Relaxed structures from a DFT study of interstitial Mg in ZnInGaO4 (R3m)

They can include metastable forms and reference structures, such as a clean host or a free molecule. Learned potentials proposed many of the starting structures, and made any amorphous part.

A periodic cell (Ga9In9MgO36Zn9, charge +1, atomic moments summing to 0.7 μB), relaxed in DD-RSH-CAM:
64
Lattice="-4.966 -8.6013 0 4.966 -8.6013 0 -1.6553 -4.7785 8.5883" pbc="T T T"
Zn -0.227 -11.587 0.111
Zn 1.629 -8.37 0.121
Zn -1.405 -3.025 0.105
O 1.666 -12.309 0.428
O 0.1 -9.631 0.423
O 3.202 -9.644 0.429
O 0.003 -15.307 0.527
O -3.313 -9.592 0.511
O -1.642 -6.693 0.511
O -1.76 -12.524 0.598
O 1.673 -6.573 0.6
O 0.14 -3.923 0.602
O -0.035 -17.24 2.422
O 1.657 -14.31 2.422
O -0.022 -11.488 2.401
O 3.34 -11.5 2.409
O -1.635 -8.628 2.389
O 1.647 -8.596 2.403
Ga 0.001 -15.308 2.471
Ga 1.655 -12.411 2.464
O -3.304 -11.47 2.548
Ga -3.31 -9.575 2.469
Ga 0.003 -9.575 2.497
Ga 3.285 -9.586 2.466
Ga -1.654 -6.705 2.47
O -0.009 -5.764 2.549
O -1.649 -14.356 2.572
Ga -1.683 -12.451 2.553
Ga 1.65 -6.676 2.555
Ga 0.04 -3.863 2.561
O -1.704 -18.167 4.422
O 0.025 -15.324 4.423
O 1.626 -12.404 4.421
O 0.001 -9.576 4.423
O -3.297 -9.534 4.43
O -1.682 -6.74 4.431
O -3.32 -15.346 4.476
O -4.985 -12.43 4.47
O -1.628 -12.416 4.475
In -0.012 -17.262 5.399
In -1.689 -14.336 5.415
In 1.684 -14.325 5.397
In -3.325 -11.471 5.53
In 0 -11.475 5.521
In 3.301 -11.48 5.529
In -1.664 -8.614 5.505
In 1.644 -8.625 5.523
In -0.019 -5.745 5.531
O -3.314 -13.393 6.538
O -4.984 -10.501 6.543
O -1.689 -4.793 6.544
O -1.539 -16.193 6.648
O 0 -13.531 6.648
O -1.655 -10.513 6.551
O 1.646 -10.524 6.56
O -0.014 -7.671 6.553
O -3.42 -7.598 6.652
Mg 0.022 -15.315 7.625
Zn -3.29 -13.404 8.543
Zn -1.647 -10.551 8.535
Zn 1.687 -10.551 8.539
Zn -4.959 -10.494 8.541
Zn 0.019 -7.665 8.539
Zn -1.677 -4.812 8.542
